Hexagonal MgMn6Sn3Ge3 from first principles

This crystal was modelled from MgMn6Sn6 (P6/mmm) by replacing 50% of the Sn by Ge in an ordered pattern.

How was it computed?
r2SCAN: meta-GGA DFT (VASP), gave the structure
PBEsol: plane-wave DFT (VASP), relaxed for itself
PET-OMat-S: machine-learned potential, relaxed for itself

Computing times, on virtual CPUs of a shared Intel Xeon server
Method | k-points | One run
r2SCAN (VASP) | 7×7×4 | not given
r2SCAN (GPAW) | 7×7×4 | 6.1 min on 8 CPUs
PBEsol (VASP) | 7×7×4 | not given
r2SCAN+rVV10 (VASP) | 7×7×4 | not given
PET-OMat-S | n/a | under 1 s on 1 CPU
One run is the wall time to compute the 13-atom cell from scratch, at fixed geometry with those k-points, plus any analysis of its bands, orbitals and charges, which differs between methods.

r2SCAN tends to overstate a metal's moments. The formation energy's elemental references include antiferromagnetic fcc Mn. Bulk MgMn6Sn3Ge3 was computed with parallel spins. At its relaxed geometry under PBEsol, one antiparallel start ends about 100 meV per magnetic atom higher, and no other order was tried. That test may not hold for r2SCAN, which finds much larger moments.

Where are the atoms?
data_MgMn6Sn3Ge3
_symmetry_space_group_name_H-M 'P-6m2'
_symmetry_Int_Tables_number 187
_cell_length_a 5.247
_cell_length_b 5.247
_cell_length_c 9.014
_cell_angle_alpha 90
_cell_angle_beta 90
_cell_angle_gamma 120
loop_
_atom_site_label
_atom_site_fract_x
_atom_site_fract_y
_atom_site_fract_z
Mg1 0 0 0
Mn1 0.5022 0.0044 0.2438
Ge1 0 0 0.3002
Ge2 0.6667 0.3333 0
Sn1 0.3333 0.6667 0
Sn2 0.6667 0.3333 0.5
Sn3 0.3333 0.6667 0.5

What does the calculation predict?
Method | Formation energy (eV/atom) | Spin moment per atom (μB) | Volume per atom (Å³) | Bulk modulus (GPa)
r2SCAN | −0.037 | 1.23 | 16.53 | n/a
PBEsol | −0.068 | 0.97 | 15.41 | n/a
PET-OMat-S | −0.052 | n/a | 16.13 | 94

It has no band gap in r2SCAN, and the states at the Fermi level are mainly Mn d.

What is known of its stability?
At 0 K, PET-OMat-S finds no imaginary vibration in a supercell of 52 atoms.